Hf2FePt3 (R-3m)

The starting structure is that of Zr2FeCo3 (R-3m), with Co replaced by Pt and Zr replaced by Hf.

The geometry is from PBEsol (VASP, 450 eV cutoff) under symmetry constraints. Single-point runs followed with r2SCAN (VASP). Values from the machine-learned potential MACE-MPA-0 follow a separate relaxation.

Computing times, on virtual CPUs of a shared server
Method | k-points | One run
PBEsol (VASP) | 9×9×9 | 2.3 min on 6 CPUs
r2SCAN (VASP) | 9×9×9 | 7.3 min on 12 CPUs
MACE-MPA-0 | n/a | under 1 s on 1 CPU
One run is the wall time to compute the 6-atom cell from scratch, at fixed geometry with those k-points, plus any analysis of its bands, orbitals and charges, which differs between methods.

A machine-learned potential finds that this structure, once disturbed, distorts and gains at least 23 meV per atom. The density of states is a broadened average over interpolated bands, and can be 20% or more from the value at the Fermi level itself. Bulk Hf2FePt3 was computed with parallel spins. At its relaxed geometry under PBEsol, one antiparallel start ends within 15 meV per magnetic atom, so the true order is left open.

Property | PBEsol | MACE-MPA-0 | r2SCAN
Formation energy (eV/atom) | −0.739 | −0.717 | n/a
Spin moment per atom (μB) | 0.31 | n/a | 0.37
Volume per atom (Å³) | 16.10 | 16.69 | n/a
Bulk modulus (GPa) | n/a | 214 | n/a
Density of states at E_F (states/eV per atom) | 0.89 | n/a | 0.51

It has no band gap in PBEsol, and the states at the Fermi level are mainly Fe d, Pt d and Hf d.

At 0 K, MACE-MPA-0 finds it unstable, with imaginary vibration at the zone centre (down to 43i cm⁻¹).

data_Hf2FePt3
_symmetry_space_group_name_H-M 'R-3m'
_symmetry_Int_Tables_number 166
_cell_length_a 5.242
_cell_length_b 5.242
_cell_length_c 12.175
_cell_angle_alpha 90
_cell_angle_beta 90
_cell_angle_gamma 120
loop_
_atom_site_label
_atom_site_fract_x
_atom_site_fract_y
_atom_site_fract_z
Fe1 0 0 0.5
Hf1 0 0 0.1281
Pt1 0 0.5 0